Relaxed structures: La2TiFeO6

Biaxial strain was applied to La2TiFeO6 in the (0001) plane. Positive strain is tensile. The atoms and the rest of the lattice relaxed, so that the only stress is the imposed one.

La2TiFeO6 (R-3), -2% biaxial strain in the (0001) plane, spin-polarized, relaxed in PBEsol (VASP):
{"group": "R-3", "cell": {"a": 5.487, "c": 13.539}, "sites": [["Fe", "3a", 0, 0, 0], ["La", "6c", 0, 0, 0.2495], ["O", "18f", 0.0068, 0.5719, 0.2486], ["Ti", "3b", 0, 0, 0.5]]}

La2TiFeO6 (R-3), -1% biaxial strain in the (0001) plane, spin-polarized, relaxed in PBEsol (VASP):
{"group": "R-3", "cell": {"a": 5.543, "c": 13.392}, "sites": [["Fe", "3a", 0, 0, 0], ["La", "6c", 0, 0, 0.249], ["O", "18f", 0.0083, 0.5754, 0.2489], ["Ti", "3b", 0, 0, 0.5]]}

La2TiFeO6 (R-3), +1% biaxial strain in the (0001) plane, spin-polarized, relaxed in PBEsol (VASP):
{"group": "R-3", "cell": {"a": 5.655, "c": 13.114}, "sites": [["Fe", "3a", 0, 0, 0], ["La", "6c", 0, 0, 0.2478], ["O", "18f", 0.0118, 0.5823, 0.2498], ["Ti", "3b", 0, 0, 0.5]]}

La2TiFeO6 (R-3), +2% biaxial strain in the (0001) plane, spin-polarized, relaxed in PBEsol (VASP):
{"group": "R-3", "cell": {"a": 5.711, "c": 12.994}, "sites": [["Fe", "3a", 0, 0, 0], ["La", "6c", 0, 0, 0.2474], ["O", "18f", 0.0137, 0.5855, 0.2502], ["Ti", "3b", 0, 0, 0.5]]}

La2TiFeO6 (R-3), +2% biaxial strain in the (0001) plane, other dimensions held, spin-polarized, relaxed in PBEsol (VASP):
{"group": "R-3", "cell": {"a": 5.711, "c": 13.248}, "sites": [["Fe", "3a", 0, 0, 0], ["La", "6c", 0, 0, 0.2482], ["O", "18f", 0.0133, 0.5851, 0.2497], ["Ti", "3b", 0, 0, 0.5]]}
